Monoclinic SrPt2InSb from first principles

The starting structure is a calculated one from the Open Quantum Materials Database.

Structure relaxed by r2SCAN in our DFT code. Also run on that structure: the hybrid HISS+SOC (our DFT code). Relaxed separately: PBEsol (our DFT code) and the machine-learned potential PET-OMat-S.

Computing times, on virtual CPUs of a shared AMD EPYC server
Method | k-points | One run
r2SCAN (our DFT code) | 7×7×3 | 1.8 min on 1 CPU
r2SCAN (VASP) | 7×7×3 | not given
PBEsol (our DFT code) | 7×7×3 | 66 s on 1 CPU
TM (VASP) | 7×7×3 | not given
r2SCAN+SOC (our DFT code) | 7×7×3 | 80 s on 4 CPUs
HSE06 (our DFT code) | 7×7×3 | 85 s on 8 CPUs
HISS+SOC (our DFT code) | 7×7×3 | 5.7 min on 16 CPUs
PET-OMat-S | n/a | under 1 s on 1 CPU
One run is the wall time to compute the 10-atom cell from scratch, at fixed geometry with those k-points, plus any analysis of its bands, orbitals and charges, which differs between methods.

HISS+SOC tends to make a metal's bands too wide and its moments too large, so a GGA is often nearer to measurement. HISS is a doubly range-separated hybrid on PBE, with exact exchange only at middle range. The density of states is a broadened average over interpolated bands, and can be 20% or more from the value at the Fermi level itself.

The crystal is monoclinic (P21/m). Its primitive cell in extended XYZ format, in Å:
10
Lattice="4.729 0 0.0014 0 4.5635 0 -0.4312 0 10.7437" pbc="T T T"
Sr 1.013 3.423 2.611
Sr 3.284 1.141 8.134
In 3.35 3.423 5.417
In 0.948 1.141 5.328
Sb 1.046 3.423 9.443
Sb 3.252 1.141 1.302
Pt 0.983 3.423 6.828
Pt 3.315 1.141 3.917
Pt 3.853 3.423 0.039
Pt 0.445 1.141 10.706

At 0 K, PBEsol finds no imaginary vibration at the zone centre, though PET-OMat-S finds a vibration that is very soft or unstable.

Property | r2SCAN | PBEsol | HISS+SOC | PET-OMat-S
Formation energy (eV/atom) | −0.870 | −0.758 | n/a | −0.759
Volume per atom (Å³) | 23.19 | 22.72 | n/a | 23.77
Bulk modulus (GPa) | n/a | 98 | n/a | 82
Density of states at E_F (states/eV per atom) | 0.50 | 0.51 | 0.41 | n/a
Shear modulus (GPa) | n/a | 20 | n/a | 12
Debye temperature from elasticity (K) | n/a | 165 | n/a | 131
Highest phonon at Γ (cm⁻¹) | n/a | 189 | n/a | 175

It has no band gap in r2SCAN. It has none in HSE06 or HISS+SOC either.